YSc2Al2GaN6 (C2)

YSc2Al2GaN6 was modelled from YSc4InN6 (C2; itself made from ScN by substitution) by replacing In by Ga, then replacing 50% of the Sc by Al in an ordered pattern.

Method
We optimised the atoms and lattice with plane-wave PBE, keeping the symmetry. We then ran the hybrid PBE0 on the result. For comparison we relaxed it with the machine-learned potential MACE-MPA-0.

Computing times, on virtual CPUs of a shared Intel Xeon (Granite Rapids) server
Method | k-points | One run
PBE | 5×5×5 | 76 s on 1 CPU
r2SCAN | 5×5×5 | 56 s on 1 CPU
PBE0 | 3×3×3 | 2.1 min on 1 CPU
MACE-MPA-0 | n/a | under 1 s on 1 CPU
One run is the wall time to compute the 12-atom cell from scratch, at fixed geometry with those k-points, plus any analysis of its bands, orbitals and charges, which differs between methods.

The PBE0 k-mesh misses a band edge, which was reached by a step of 0.47 eV along the PBE bands.

Structure
The crystal is monoclinic (C2). Its primitive cell in extended XYZ format, in Å:
12
Lattice="2.7283 -4.682 -0.0286 2.7283 4.682 -0.0286 -1.8728 0 5.1353" pbc="T T T"
N 2.731 1.637 3.804
N -0.094 0.132 3.872
N 0.837 -1.713 1.24
N 2.746 -1.713 3.838
N 0.852 1.637 1.274
N 3.678 0.132 1.207
Sc 2.728 -4.657 -0.029
Sc 2.728 -1.556 -0.029
Al 1.792 -3.166 2.539
Al 2.728 1.601 -0.029
Y 1.792 -0.036 2.539
Ga 1.792 3.019 2.539

Properties
Property | PBE | PBE0 | MACE-MPA-0
Band gap (eV) | 1.16 | 3.05 | n/a
Formation energy (eV/atom) | −1.146 | n/a | −1.216
Volume per atom (Å³) | 10.89 | n/a | 10.86
Harmonic-mean electron mass (m_e) | 0.422 | n/a | n/a

In PBE the gap is indirect; the valence edge is mainly N p; the conduction edge is mainly Sc d and Y d.

Stability
At 0 K, MACE-MPA-0 finds it unstable, with imaginary vibration at the zone centre (down to 148i cm⁻¹). Its PBE energy of mixing from YSc4GaN6 and YAl4GaN6 in the C2 structure is +55 meV/atom.